Relaxed structures: PtCuAl2

The amount of Ir in PtCuAl2 was varied, by putting it in place of one Pt atom in cells of 32 and 16 atoms. In each cell the atoms and the lattice relaxed.

Ir substituting for Pt in PtCuAl2 (P4/mmm), 12.5% Ir, relaxed in PBEsol (VASP):
{"group": "I4/mmm", "cell": {"a": 8.146, "c": 13.137}, "sites": [["Al", "16n", 0, 0.2493, 0.3742], ["Al", "16n", 0, 0.2495, 0.1231], ["Cu", "8f", 0.25, 0.25, 0.25], ["Cu", "8h", 0.2499, 0.2499, 0.5], ["Ir", "2a", 0, 0, 0], ["Pt", "2b", 0, 0, 0.5], ["Pt", "4c", 0, 0.5, 0], ["Pt", "4d", 0, 0.5, 0.25], ["Pt", "4e", 0, 0, 0.2468]]}

Ir substituting for Pt in PtCuAl2 (P4/mmm), 25% Ir, relaxed in PBEsol (VASP):
{"group": "I4/mmm", "cell": {"a": 8.217, "c": 6.432}, "sites": [["Al", "16n", 0, 0.2486, 0.2485], ["Cu", "8h", 0.2476, 0.2476, 0], ["Ir", "2a", 0, 0, 0], ["Pt", "2b", 0, 0, 0.5], ["Pt", "4c", 0, 0.5, 0]]}
